Crystal record: Sn2GeSi (Cm)

The starting structure is that of Ge (P6_3/mmc), with 1/2 of the Ge replaced by Sn and 1/4 of the Ge replaced by Si in one ordered arrangement.

Structure relaxed by PBE in the program GPAW. Relaxed separately: the machine-learned potential PET-OMat-S.

Computing times, on virtual CPUs of a shared server
Method | k-points | One run
PBE (GPAW) | 7×4×7 | 5.3 min on 8 CPUs
PET-OMat-S | n/a | under 1 s on 1 CPU
One run is the wall time to compute the 12-atom cell from scratch, at fixed geometry with those k-points, plus any analysis of its bands, orbitals and charges, which differs between methods.

The density of states is a broadened average over interpolated bands, and can be 20% or more from the value at the Fermi level itself.

Property | Method and value
Formation energy (eV/atom) | PBE gives 0.087, PET-OMat-S gives 0.082
Volume per atom (Å³) | PBE gives 28.72, PET-OMat-S gives 28.87
Bulk modulus (GPa) | PET-OMat-S gives 49
Density of states within 0.4 eV of E_F (states/eV per atom) | PBE gives 0.07

It has no band gap in PBE.

At 0 K, PET-OMat-S finds no imaginary vibration in a supercell of 24 atoms. In PBE it is unstable against its elements.

data_Sn2GeSi
_symmetry_space_group_name_H-M 'Cm'
_symmetry_Int_Tables_number 8
_cell_length_a 22.415
_cell_length_b 4.324
_cell_length_c 7.111
_cell_angle_alpha 90
_cell_angle_beta 90.01
_cell_angle_gamma 90
loop_
_atom_site_label
_atom_site_fract_x
_atom_site_fract_y
_atom_site_fract_z
Si1 0.5519 0 0.4547
Si2 0.1138 0 0.9543
Si3 0.215 0 0.0465
Ge1 0.4494 0 0.9256
Ge2 0.4504 0 0.5728
Ge3 0.7783 0 0.5476
Sn1 0.5589 0 0.0807
Sn2 0.7697 0 0.9235
Sn3 0.893 0 0.4484
Sn4 0.8913 0 0.048
Sn5 0.2224 0 0.4166
Sn6 0.106 0 0.5813